ZrVSi2 (P4/mmm)

This crystal was built from ZrVC2 (P4/mmm; itself made from HfZrC2 by substitution) by replacing C by Si.

How was it computed?
The geometry is from PBEsol (our DFT code, 420 eV cutoff) under symmetry constraints. Values from the machine-learned potential SevenNet-l3i5 follow a separate relaxation.

Computing times, on virtual CPUs of a shared Intel Xeon (Granite Rapids) server
Method | k-points | One run
PBEsol (our DFT code) | 10×10×7 | 17 s on 1 CPU
r2SCAN (our DFT code) | 10×10×7 | 1.8 min on 1 CPU
SevenNet-l3i5 | n/a | under 1 s on 1 CPU
One run is the wall time to compute the 4-atom cell from scratch, at fixed geometry with those k-points, plus any analysis of its bands, orbitals and charges, which differs between methods.

The plasma energy is the unscreened one, from the bands' slopes on the Fermi surface, which was sampled on a fine grid of its own, and not on the k-mesh. It is not the plasmon's energy, which is shifted by transitions between bands. Among metals that have been measured, Drude fits to optical data mostly come within 10% of such values for simple and noble metals. They are up to about 40% lower for transition metals and their compounds, and lower still for strongly correlated ones. The mean over directions is a root mean square.

Where are the atoms?
Tetragonal, P4/mmm (No. 123), with a = 3.623 Å, c = 5.092 Å
Si 1b (0, 0, 1/2), 1c (1/2, 1/2, 0)
V 1a (0, 0, 0)
Zr 1d (1/2, 1/2, 1/2)

What does the calculation predict?
Formation energy (eV/atom): PBEsol gives −0.250, SevenNet-l3i5 gives −0.137
Volume per atom (Å³): PBEsol gives 16.71, SevenNet-l3i5 gives 18.26
Drude plasma energy (mean over directions), in eV: PBEsol gives 3.47

It has no band gap in PBEsol, and the states at the Fermi level are mainly V d.

What is known of its stability?
At 0 K, PBEsol in the program VASP finds no imaginary vibration at the zone centre, though SevenNet-l3i5 finds it unstable, with imaginary vibration at the zone centre (down to 97i cm⁻¹).